Orthorhombic CaMg2VO4 from first principles

This crystal was built from Mg3VO4 (Cmmm) by replacing 33.3% of the Mg by Ca in an ordered pattern.

Method
The geometry is from HSE06 (our DFT code, 420 eV cutoff) under symmetry constraints. Single-point runs followed with r2SCAN+SOC (VASP). Values from r2SCAN (our DFT code) follow a separate relaxation.

Computing times, on virtual CPUs of a shared AMD EPYC server
Method | k-points | One run
HSE06 (our DFT code) | 3×3×5 | 57 s on 1 CPU
r2SCAN (our DFT code) | 7×7×12 | 70 s on 1 CPU
MS2 (VASP) | 7×7×12 | not given
r2SCAN-L (VASP) | 7×7×12 | not given
r2SCAN+SOC (VASP) | 7×7×12 | not given
HISS (our DFT code) | 3×3×5 | 76 s on 1 CPU
PBEsol+DMFT (w2dynamics) | 12×8×8 | not given
One run is the wall time to compute the 8-atom cell from scratch, at fixed geometry with those k-points, plus any analysis of its bands, orbitals and charges, which differs between methods. Semilocal runs correct the energies, forces and stresses of HSE06 (our DFT code) and HISS (our DFT code) for a coarse k-mesh, and a single run's time leaves them out. DMFT's k-points and times are for primitive cells, which can have fewer atoms, and one run covers its bands and all the iterations of its loop.

The HSE06 k-mesh is coarse, which can put its gap about 0.05 eV off. Bulk CaMg2VO4 was computed with parallel spins. At its relaxed geometry under PBEsol, the lower of two antiparallel starts ends about 205 meV per magnetic atom lower, so the moment, gap and stability given are not the ground state's.

Properties
Property | Method and value
Band gap (eV) | HSE06 gives 1.60, r2SCAN gives 0.48, r2SCAN+SOC gives 0.44
Formation energy (eV/atom) | HSE06 gives −2.676, r2SCAN gives −2.743
Spin moment per atom (μB) | HSE06 gives 0.38, r2SCAN gives 0.38, r2SCAN+SOC gives 0.37
Volume per atom (Å³) | HSE06 gives 10.66, r2SCAN gives 10.67

The hybrid HISS in our DFT code disagrees on the band gap, giving 2.93 eV. MS2 in the program VASP disagrees on the band gap, giving 0.00 eV. Dynamical mean-field theory (PBEsol+DMFT in w2dynamics; U = 5.8 eV and J = 0.64 eV on V d; a static U of 8 eV on O p) describes the paramagnet at 600 K. Such results depend on U and J, and a gap is typically 0.6 eV off. The paramagnet is an insulator, whose gap is set by a wide band with few states. It has a gap of about 2.6 eV and unscreened d moments of up to 2.9 μB.

Stability
At 0 K, HSE06 finds no imaginary vibration at the zone centre. Its HSE06 energy of mixing from Mg3VO4 and Ca3VO4 in the Cmmm structure is +70 meV/atom.

Structure
The crystal is orthorhombic (Cmmm). Its primitive cell in extended XYZ format, in Å:
8
Lattice="3.0864 -4.403 0 3.0864 4.403 0 0 0 3.1367" pbc="T T T"
O 1.632 0 1.568
O 4.541 0 1.568
O 3.086 -2.149 0
O 3.086 2.149 0
Ca 0 0 0
Mg 1.543 2.201 1.568
Mg 1.543 -2.201 1.568
V 3.086 0 0